Relaxed structures: RbKSe5

In RbKSe5, every Se atom was replaced by S or Te. Each began in the structure of RbKSe5, and the atoms and the lattice relaxed within its symmetry.

RbKSe5 (Cm), relaxed in PBEsol (Quantum ESPRESSO):
{"group": "Cm", "cell": {"a": 10.516, "b": 8.376, "c": 5.139, "beta": 117.6}, "sites": [["K", "2a", 0.1317, 0.5, 0.2741], ["Rb", "2a", 0.4963, 0.5, 0.9983], ["Se", "2a", 0.3153, 0, 0.6369], ["Se", "4b", 0.228, 0.229, 0.8797], ["Se", "4b", 0.4007, 0.2276, 0.3883]]}

RbKSe5 (Cm), relaxed in N12 (VASP):
{"group": "Cm", "cell": {"a": 10.709, "b": 8.507, "c": 5.186, "beta": 115.67}, "sites": [["K", "2a", 0.1273, 0.5, 0.2689], ["Rb", "2a", 0.4997, 0.5, 0.9998], ["Se", "2a", 0.3151, 0, 0.6355], ["Se", "4b", 0.2362, 0.2266, 0.8918], ["Se", "4b", 0.3931, 0.2241, 0.3788]]}

RbKSe5 (Cm), relaxed in vdW-DF-C09 (SIESTA):
{"group": "Cm", "cell": {"a": 10.597, "b": 8.315, "c": 5.22, "beta": 117.82}, "sites": [["K", "2a", 0.1286, 0.5, 0.2765], ["Rb", "2a", 0.0013, 0, 0.9978], ["Se", "2a", 0.3153, 0, 0.6375], ["Se", "4b", 0.2253, 0.2384, 0.8762], ["Se", "4b", 0.4025, 0.2356, 0.3905]]}

RbKS5 (Cm), relaxed in PBEsol (Quantum ESPRESSO):
{"group": "Cm", "cell": {"a": 9.502, "b": 8.484, "c": 5.948, "beta": 120.21}, "sites": [["K", "2a", 0.1397, 0.5, 0.3632], ["Rb", "2a", 0.0598, 0, 0.1248], ["S", "2a", 0.3289, 0, 0.7736], ["S", "4b", 0.232, 0.2013, 0.849], ["S", "4b", 0.3542, 0.247, 0.2428]]}

RbKS5 (Cm), relaxed in r2SCAN (our DFT code):
{"group": "Cm", "cell": {"a": 9.632, "b": 8.586, "c": 6.018, "beta": 118.84}, "sites": [["K", "2a", 0.1353, 0.5, 0.3664], ["Rb", "2a", 0.06, 0, 0.1284], ["S", "2a", 0.3354, 0, 0.782], ["S", "4b", 0.237, 0.1993, 0.8508], ["S", "4b", 0.348, 0.2469, 0.2334]]}

RbKS5 (Cm), relaxed in vdW-DF-C09 (SIESTA):
{"group": "Cm", "cell": {"a": 9.487, "b": 8.311, "c": 5.657, "beta": 120.14}, "sites": [["K", "2a", 0.1364, 0.5, 0.3636], ["Rb", "2a", 0.0457, 0, 0.0933], ["S", "2a", 0.3283, 0, 0.7474], ["S", "4b", 0.234, 0.2084, 0.848], ["S", "4b", 0.3612, 0.2471, 0.2725]]}

RbKTe5 (Cm), relaxed in PBEsol (Quantum ESPRESSO):
{"group": "Cm", "cell": {"a": 11.143, "b": 8.992, "c": 5.807, "beta": 118.12}, "sites": [["K", "2a", 0.13, 0.5, 0.279], ["Rb", "2a", 0.0002, 0, 0.9967], ["Te", "2a", 0.3149, 0, 0.6374], ["Te", "4b", 0.2154, 0.2452, 0.86], ["Te", "4b", 0.4124, 0.2429, 0.406]]}

RbKTe5 (Cm), relaxed in N12 (VASP):
{"group": "Cm", "cell": {"a": 11.377, "b": 9.207, "c": 5.813, "beta": 117.24}, "sites": [["K", "2a", 0.1293, 0.5, 0.278], ["Rb", "2a", 0.4993, 0.5, 0.995], ["Te", "2a", 0.3148, 0, 0.637], ["Te", "4b", 0.2229, 0.2388, 0.8731], ["Te", "4b", 0.4058, 0.2369, 0.3945]]}

RbKTe5 (Cm), relaxed in r2SCAN (our DFT code):
{"group": "Cm", "cell": {"a": 11.489, "b": 9.178, "c": 5.818, "beta": 116.56}, "sites": [["K", "2a", 0.1309, 0.5, 0.2802], ["Rb", "2a", 0.4985, 0.5, 0.9925], ["Te", "2a", 0.3143, 0, 0.6361], ["Te", "4b", 0.2218, 0.2422, 0.8764], ["Te", "4b", 0.4068, 0.2391, 0.3918]]}

RbKTe5 (Cm), relaxed in vdW-DF-C09 (SIESTA):
{"group": "Cm", "cell": {"a": 11.176, "b": 8.905, "c": 5.879, "beta": 117.75}, "sites": [["K", "2a", 0.1252, 0.5, 0.2759], ["Rb", "2a", 0.0067, 0, 0.9991], ["Te", "2a", 0.3142, 0, 0.6383], ["Te", "4b", 0.2155, 0.2545, 0.8605], ["Te", "4b", 0.4119, 0.2502, 0.4054]]}

RbKS5 (Cm), held on the lattice of RbKSe5, relaxed in PBEsol (Quantum ESPRESSO):
{"group": "Cm", "cell": {"a": 10.515, "b": 8.376, "c": 5.139, "beta": 117.6}, "sites": [["K", "2a", 0.1249, 0.5, 0.3334], ["Rb", "2a", 0.0193, 0, 0.0317], ["S", "2a", 0.3097, 0, 0.7181], ["S", "4b", 0.2436, 0.2026, 0.8724], ["S", "4b", 0.3799, 0.2472, 0.3086]]}

RbKS5 (Cm), held on the lattice of RbKSe5, relaxed in N12 (VASP):
{"group": "Cm", "cell": {"a": 10.707, "b": 8.51, "c": 5.191, "beta": 115.63}, "sites": [["K", "2a", 0.119, 0.5, 0.3535], ["Rb", "2a", 0.0479, 0, 0.0926], ["S", "2a", 0.32, 0, 0.7404], ["S", "4b", 0.2461, 0.1989, 0.858], ["S", "4b", 0.3608, 0.2558, 0.2714]]}

RbKS5 (Cm), held on the lattice of RbKSe5, relaxed in r2SCAN (our DFT code):
{"group": "Cm", "cell": {"a": 10.813, "b": 8.454, "c": 5.185, "beta": 115.76}, "sites": [["K", "2a", 0.1211, 0.5, 0.3164], ["Rb", "2a", 0.4898, 0.5, 0.9421], ["S", "2a", 0.3039, 0, 0.746], ["S", "4b", 0.2488, 0.203, 0.9074], ["S", "4b", 0.3941, 0.2557, 0.313]]}

RbKS5 (Cm), held on the lattice of RbKSe5, relaxed in vdW-DF-C09 (SIESTA):
{"group": "Cm", "cell": {"a": 10.598, "b": 8.315, "c": 5.219, "beta": 117.84}, "sites": [["K", "2a", 0.1239, 0.5, 0.3187], ["Rb", "2a", 0.0201, 0, 0.0307], ["S", "2a", 0.3086, 0, 0.7101], ["S", "4b", 0.2432, 0.2085, 0.8751], ["S", "4b", 0.3809, 0.2464, 0.3177]]}
